Crystal record: Gd4Rh9Si5 (R-3m)

The starting structure is that of Y4Rh9Si5 (R-3m), with Y replaced by Gd.

Method
VASP relaxed the atoms and the lattice in PBE+U, with PBE PAW potentials (Si, Rh_pv, Gd), a 520 eV cutoff, Gaussian smearing of 0.1 eV, U = 6 eV on Gd f and 5×5×5 k-points along the computed cell's own vectors. The spins are collinear and spin–orbit coupling is left out, so no moment has an orbital part. An atom's moment is the part within a sphere round it, so the atoms' moments needn't add up to the cell's. In a test, a search of spin orders like the one below ended with antiparallel spins for three in four known antiferromagnets, and with parallel ones for seven in eight ferromagnets.

Computing times, on virtual CPUs of a shared Intel Xeon server
Method | k-points | Work | Runs | Total CPU time
PBE+U (VASP) | 5×5×5 | 1 cell of 18 atoms, relaxed | 4 | 19 h
A total includes any relaxation, mostly from another method's geometry, and further runs for band edges, spin states, other properties or references, whose cells and meshes can differ.

The PBE+U formation energy is against the pure elements, each relaxed by the same method, and has no fitted corrections. In a test on known compounds, such values lay typically 0.05 eV per atom from measured enthalpies, and over 0.18 in one case of ten. It doesn't show whether the crystal is stable against other compounds.

Structure
The crystal is trigonal, R-3m (No. 166, hexagonal axes), with a = 5.559 Å, c = 33.844 Å. These and the sites are of the conventional cell, and the computed one has 18 atoms.

Element | Site | Position | Spin moment in PBE+U (μB)
Si | 6c | 0, 0, 0.2785 | −0.01
Si | 3b | 0, 0, 1/2 | −0.01
Si | 6c | 0, 0, 0.3880 | 0.00
Rh | 18h | 0.0010, 0.5005, 0.1079 | −0.06
Rh | 9e | 0, 1/2, 0 | −0.03
Gd | 6c | 0, 0, 0.0512 | 6.91
Gd | 6c | 0, 0, 0.1485 | 6.93

Results
Property | Method and value
Net spin moment of the 18-atom cell | PBE+U gives 28.55 μB
Formation energy | PBE+U gives −0.990 eV/atom
Volume | PBE+U gives 16.77 Å³ per atom

In PBE+U the state given has parallel spins, and no gap or one of under 0.1 eV. Its spins started with sizes of 7 μB on Gd. The crystal was first relaxed from a start with parallel spins, and two other patterns of signs were then tried at that geometry. The first state is the one given. The nearest other had antiparallel spins that don't cancel, with a net moment of 14.40 μB for this cell, and lay 5 meV per atom of Gd above it. So small a difference leaves the true order open. The relaxation kept the symmetry of the atoms and their starting spins. Any distortions of under 0.02 Å were then averaged out.